Relaxed structures: Fe2Ni2AuCu

One point defect at a time was put into Fe2Ni2AuCu: Cu-on-Ni antisite (next to 2 Au, 1 Cu, 3 Fe and 6 Ni); Au vacancy. The perfect cell has 36 atoms. Its lattice was held, and the atoms relaxed.

A neutral Cu-on-Ni antisite (next to 2 Au, 1 Cu, 3 Fe and 6 Ni) in Fe2Ni2AuCu (Pm), 36-atom cell, spin-polarized, relaxed in PBE:
36
Lattice="-4.4025 0 -6.382 4.5309 0 -6.4705 0 -7.9775 0" pbc="T T T"
Fe 0.072 -5.303 -10.636
Fe 0.079 -2.659 -10.639
Fe 0.072 -0.015 -10.636
Ni 0.809 -3.972 -8.687
Ni 0.809 -1.346 -8.687
Cu 0.801 -6.648 -8.628
Ni -1.397 -5.299 -8.62
Ni -1.381 -2.659 -8.619
Ni -1.397 -0.019 -8.62
Cu 3.789 -6.648 -6.478
Cu 3.789 -3.984 -6.482
Au 1.552 -2.659 -6.462
Cu 3.789 -1.334 -6.482
Cu -0.683 -6.648 -6.417
Au -2.915 -5.319 -6.409
Au 1.56 -5.315 -6.447
Cu -0.678 -3.992 -6.436
Au -2.908 -2.659 -6.412
Cu -0.678 -1.326 -6.436
Au -2.915 0 -6.409
Au 1.56 -0.003 -6.447
Fe 2.305 -6.648 -4.185
Fe 0.021 -5.314 -4.205
Fe 2.289 -3.985 -4.193
Fe 0.016 -2.659 -4.21
Fe 2.289 -1.333 -4.193
Fe 0.021 -0.004 -4.205
Fe -2.154 -6.648 -4.146
Fe -2.172 -3.987 -4.145
Fe -2.172 -1.332 -4.145
Ni 0.754 -6.648 -2.257
Ni 0.749 -3.984 -2.256
Ni 0.749 -1.334 -2.256
Ni -1.429 -5.311 -2.193
Ni -1.443 -2.659 -2.193
Ni -1.429 -0.008 -2.193

A neutral Au vacancy in Fe2Ni2AuCu (Pm), 36-atom cell, spin-polarized, relaxed in PBE:
35
Lattice="-4.4025 0 -6.382 4.5309 0 -6.4705 0 -7.9775 0" pbc="T T T"
Fe 0.083 -5.325 -10.62
Fe 0.083 -2.652 -10.62
Fe 0.074 0 -10.635
Ni 0.822 -6.678 -8.66
Ni 0.822 -1.3 -8.66
Ni -1.375 -5.32 -8.619
Ni 0.828 -3.989 -8.647
Ni -1.375 -2.658 -8.619
Ni -1.37 0 -8.619
Cu 3.732 -6.721 -6.466
Au 1.554 -5.452 -6.45
Cu 3.742 -3.989 -6.47
Au 1.554 -2.526 -6.45
Cu 3.732 -1.256 -6.466
Cu -0.625 -6.718 -6.439
Au -2.915 -5.319 -6.41
Cu -0.638 -3.989 -6.438
Au -2.915 -2.659 -6.41
Cu -0.625 -1.259 -6.439
Au -2.912 0 -6.415
Fe 2.284 -6.681 -4.216
Fe 0.016 -5.327 -4.225
Fe 2.283 -3.989 -4.216
Fe 0.016 -2.65 -4.225
Fe 2.284 -1.297 -4.216
Fe 0.037 0 -4.231
Fe -2.165 -6.651 -4.144
Fe -2.162 -3.989 -4.133
Fe -2.165 -1.327 -4.144
Ni 0.744 -6.651 -2.262
Ni 0.739 -3.989 -2.265
Ni 0.744 -1.327 -2.262
Ni -1.452 -5.338 -2.174
Ni -1.452 -2.639 -2.174
Ni -1.461 0 -2.172
